Relaxed structures: Ni3Sn2Sb2

Films of Ni3Sn2Sb2 with (001) faces were cut to different thicknesses. Each has the bulk's composition, and bare surfaces. Indices refer to the conventional cell of the ordered crystal (C2/m). The in-plane lattice was held at the bulk's, and all atoms relaxed.

The (001) surface of Ni3Sn2Sb2 (C2/m), 15.4 Å film, relaxed in PBEsol (VASP):
21
Lattice="4.0187 0 0 -2.0094 6.0472 0 0 0 26.7014" pbc="T T F"
Sb 0 4.215 6.622
Ni 2.009 2.586 6.827
Sn 0 0.977 7.169
Ni 2.009 4.689 8.258
Sn 2.009 2.307 9.253
Sb 0 5.118 9.771
Ni 0 0.755 9.966
Ni 2.009 1.083 11.655
Sb 0 2.805 11.741
Sn 2.009 5.577 12.404
Ni 2.009 3.225 13.351
Sn 2.009 0.874 14.297
Sb 0 3.646 14.96
Ni 2.009 5.368 15.047
Ni 0 5.696 16.736
Sb 0 1.333 16.931
Sn 2.009 4.144 17.449
Ni 2.009 1.762 18.443
Sn 0 5.474 19.533
Ni 2.009 3.865 19.874
Sb 0 2.236 20.079
